Crystal record: Hf2NbWC4 (C2/m)

The starting structure is that of HfWC2 (R-3m), with half of the W replaced by Nb in one ordered arrangement.

Method
The geometry is from r2SCAN (VASP, 520 eV cutoff) under symmetry constraints. Values from PBEsol (Quantum ESPRESSO) and the machine-learned potential SevenNet-0 follow a separate relaxation.

Computing times, on virtual CPUs of a shared Intel Xeon server
Method | k-points | One run
r2SCAN (VASP) | 12×12×7 | not given
r2SCAN (GPAW) | 12×12×7 | 9.7 min on 8 CPUs
PBEsol (Quantum ESPRESSO) | 12×12×7 | not given
LAK (VASP) | 12×12×7 | not given
SevenNet-0 | n/a | under 1 s on 1 CPU
One run is the wall time to compute the 8-atom cell from scratch, at fixed geometry with those k-points, plus any analysis of its bands, orbitals and charges, which differs between methods.

The formation energy's elemental references include diamond-cubic C. The density of states is a broadened average over interpolated bands, and can be 20% or more from the value at the Fermi level itself.

Structure
data_Hf2NbWC4
_symmetry_space_group_name_H-M 'C2/m'
_symmetry_Int_Tables_number 12
_cell_length_a 10.638
_cell_length_b 3.185
_cell_length_c 5.514
_cell_angle_alpha 90
_cell_angle_beta 99.92
_cell_angle_gamma 90
loop_
_atom_site_label
_atom_site_fract_x
_atom_site_fract_y
_atom_site_fract_z
C1 0.1211 0 0.8696
C2 0.6197 0 0.3777
Nb1 0 0.5 0
Hf1 0.2486 0 0.2496
W1 0 0 0.5

Properties
Property | Method and value
Formation energy (eV/atom) | r2SCAN gives −0.772, PBEsol gives −0.693, SevenNet-0 gives −0.640
Volume per atom (Å³) | r2SCAN gives 11.50, PBEsol gives 11.31, SevenNet-0 gives 11.67
Bulk modulus (GPa) | SevenNet-0 gives 289
Density of states at E_F (states/eV per atom) | r2SCAN gives 0.31, PBEsol gives 0.31

It has no band gap in r2SCAN, and the states at the Fermi level are mainly W d and Nb d.

Stability
At 0 K, SevenNet-0 finds no imaginary vibration in a supercell of 64 atoms.